Relaxed structures: VAlO3

A uniaxial stress strained VAlO3 along [11-20]. Positive strain is tensile. The atoms and the rest of the lattice relaxed, so that the only stress is the imposed one.

VAlO3 (R32), +1% uniaxial strain along [11-20], spin-polarized, relaxed in PBEsol (Quantum ESPRESSO):
{"group": "C2", "cell": {"a": 8.488, "b": 4.968, "c": 5.218, "beta": 122.79}, "sites": [["Al", "4c", 0.1012, 0.5005, 0.805], ["O", "2a", 0, 0.3218, 0], ["O", "2b", 0, 0.2066, 0.5], ["O", "4c", 0.1475, 0.6473, 0.4987], ["O", "4c", 0.1616, 0.8383, 0.9998], ["V", "4c", 0.0984, 0.9997, 0.2978]]}

VAlO3 (R32), +2% uniaxial strain along [11-20], spin-polarized, relaxed in PBEsol (Quantum ESPRESSO):
{"group": "C2", "cell": {"a": 8.458, "b": 5.017, "c": 5.2, "beta": 122.73}, "sites": [["Al", "4c", 0.101, 0.501, 0.8056], ["O", "2a", 0, 0.3204, 0], ["O", "2b", 0, 0.2083, 0.5], ["O", "4c", 0.1475, 0.6471, 0.4975], ["O", "4c", 0.1617, 0.8382, 0.9997], ["V", "4c", 0.0977, 0.9993, 0.2985]]}

VAlO3 (R32), +3% uniaxial strain along [11-20], spin-polarized, relaxed in PBEsol (Quantum ESPRESSO):
{"group": "C2", "cell": {"a": 8.428, "b": 5.066, "c": 5.183, "beta": 122.65}, "sites": [["Al", "4c", 0.1007, 0.5015, 0.8061], ["O", "2a", 0, 0.3192, 0], ["O", "2b", 0, 0.2098, 0.5], ["O", "4c", 0.1475, 0.6468, 0.4962], ["O", "4c", 0.1617, 0.8383, 0.9995], ["V", "4c", 0.097, 0.999, 0.2993]]}

VAlO3 (R32), +3% uniaxial strain along [11-20], other dimensions held, spin-polarized, relaxed in PBEsol (Quantum ESPRESSO):
{"group": "C2", "cell": {"a": 8.519, "b": 5.066, "c": 5.235, "beta": 122.85}, "sites": [["Al", "4c", 0.1008, 0.5011, 0.8057], ["O", "2a", 0, 0.3197, 0], ["O", "2b", 0, 0.2081, 0.5], ["O", "4c", 0.1472, 0.6468, 0.4972], ["O", "4c", 0.1613, 0.8388, 0.9997], ["V", "4c", 0.0977, 0.9994, 0.2988]]}
